Relaxed structures: PbSiP2

Hydrostatic pressure was applied to PbSiP2. The atoms and the lattice relaxed at each pressure.

PbSiP2 (R3m), at 2 GPa, relaxed in rVV10 (Quantum ESPRESSO):
{"group": "R3m", "cell": {"a": 3.757, "c": 24.823}, "sites": [["P", "3a", 0, 0, 0.024], ["P", "3a", 0, 0, 0.4839], ["Pb", "3a", 0, 0, 0.6292], ["Si", "3a", 0, 0, 0.1129]]}

PbSiP2 (R3m), at 4 GPa, relaxed in rVV10 (Quantum ESPRESSO):
{"group": "R3m", "cell": {"a": 3.699, "c": 24.435}, "sites": [["P", "3a", 0, 0, 0.0239], ["P", "3a", 0, 0, 0.4858], ["Pb", "3a", 0, 0, 0.6264], ["Si", "3a", 0, 0, 0.1139]]}

PbSiP2 (R3m), at 8 GPa, relaxed in rVV10 (Quantum ESPRESSO):
{"group": "R3m", "cell": {"a": 3.578, "c": 24.149}, "sites": [["P", "3a", 0, 0, 0.5113], ["P", "3a", 0, 0, 0.9755], ["Pb", "3a", 0, 0, 0.3783], ["Si", "3a", 0, 0, 0.8848]]}
